Sc3In5BAl3N12 (P31m)

This crystal was modelled from ScGa2AlN4 (P3m1; itself made from AlN by substitution) by replacing 16.7% of the Ga by B in an ordered pattern, then replacing Ga by In.

The geometry is from r2SCAN (our DFT code, 500 eV cutoff) under symmetry constraints. Single-point runs followed with the hybrid HSE06 (VASP). Values from PBEsol (our DFT code) follow a separate relaxation.

Computing times, on virtual CPUs of a shared Intel Xeon (Granite Rapids) server
Method | k-points | One run
r2SCAN (our DFT code) | 4×4×2 | 1.8 min on 1 CPU
r2SCAN (VASP) | 4×4×2 | not given
PBEsol (our DFT code) | 4×4×2 | 65 s on 1 CPU
r2SCAN+D3(BJ)-ATM (our DFT code) | 4×4×2 | 47 s on 1 CPU
HSE06 (VASP) | 3×3×1 | not given
One run is the wall time to compute the 24-atom cell from scratch, at fixed geometry with those k-points, plus any analysis of its bands, orbitals and charges, which differs between methods.

data_Sc3In5BAl3N12
_symmetry_space_group_name_H-M 'P31m'
_symmetry_Int_Tables_number 157
_cell_length_a 5.789
_cell_length_b 5.789
_cell_length_c 10.708
_cell_angle_alpha 90
_cell_angle_beta 90
_cell_angle_gamma 120
loop_
_atom_site_label
_atom_site_fract_x
_atom_site_fract_y
_atom_site_fract_z
N1 0 0 0.4232
N2 0.3333 0.6667 0.4524
N3 0 0.7376 0.2067
N4 0 0 0.9373
N5 0.3333 0.6667 0.9487
N6 0 0.668 0.6654
Al1 0 0.6703 0.4901
Sc1 0 0.6766 0.0105
B1 0 0 0.2658
In1 0.3333 0.6667 0.2544
In2 0 0 0.7401
In3 0.3333 0.6667 0.7421

At 0 K, PBEsol finds no imaginary vibration at the zone centre.

Property | Method and value
Band gap (eV) | r2SCAN gives 1.38, HSE06 gives 2.07, PBEsol gives 1.00
Formation energy (eV/atom) | r2SCAN gives −0.856, PBEsol gives −0.755
Volume per atom (Å³) | r2SCAN gives 12.95, PBEsol gives 12.84
Bulk modulus (GPa) | PBEsol gives 160
Harmonic-mean electron mass (m_e) | r2SCAN gives 0.202, PBEsol gives 0.184

In r2SCAN the gap is direct in this ordered cell; the valence edge is mainly N p; the conduction edge is mainly N s and In s.